Crystal record: ZnLaSn (P4/nmm)

ZnLaSn was derived from MgLaSn (P4/nmm) by replacing Mg by Zn.

How was it computed?
Structure relaxed by r2SCAN in our DFT code. Relaxed separately: PBEsol (our DFT code).

Computing times, on virtual CPUs of a shared AMD EPYC server
Method | k-points | One run
r2SCAN (our DFT code) | 8×8×5 | 46 s on 1 CPU
PBEsol (our DFT code) | 8×8×5 | 20 s on 1 CPU
rSCAN (VASP) | 8×8×5 | not given
r2SCAN-L (VASP) | 8×8×5 | not given
HSE06 (our DFT code) | 7×7×4 | 48 s on 4 CPUs
HISS+SOC (our DFT code) | 7×7×4 | 2.9 min on 12 CPUs
One run is the wall time to compute the 6-atom cell from scratch, at fixed geometry with those k-points, plus any analysis of its bands, orbitals and charges, which differs between methods.

The plasma energy is the unscreened one, from the bands' slopes on the Fermi surface, which was sampled on a fine grid of its own, and not on the k-mesh. It is not the plasmon's energy, which is shifted by transitions between bands. Among metals that have been measured, Drude fits to optical data mostly come within 10% of such values for simple and noble metals. They are up to about 40% lower for transition metals and their compounds, and lower still for strongly correlated ones. The mean over directions is a root mean square. The resistivity is only the part that phonons cause in a perfect, ordered crystal, by the Boltzmann equation with harmonic phonons and no thermal expansion. In tests, half of 74 compounds measured 1.1 to 2 times r2SCAN's value, or 1.2 to 2.1 times PBEsol's, in part from their defects. A quarter measured more, carbides often several times as much, and a few about a third less than was computed. The mean over directions is the inverse of the mean conductivity, and is near a polycrystal's value.

Where are the atoms?
The crystal is tetragonal (P4/nmm). Its primitive cell in fractional coordinates:
a, b, c = 4.728, 4.728, 7.027 Å; α, β, γ = 90°, 90°, 90°
Zn 0 0 0
Zn 0.5 0.5 0
Sn 0.5 0 0.7685
Sn 0 0.5 0.2315
La 0.5 0 0.2957
La 0 0.5 0.7043

What does the calculation predict?
Formation energy (eV/atom): r2SCAN gives −0.643, PBEsol gives −0.604
Volume per atom (Å³): r2SCAN gives 26.18, PBEsol gives 25.09
Resistivity from phonons at 300 K (mean over directions), in μΩ cm: r2SCAN gives 48.9, PBEsol gives 39.2
Drude plasma energy (mean over directions), in eV: r2SCAN gives 3.76, PBEsol gives 3.54

It has no band gap in r2SCAN. It has none in HSE06 or HISS+SOC either.

What is known of its stability?
At 0 K, r2SCAN finds no imaginary vibration in a supercell of 108 atoms.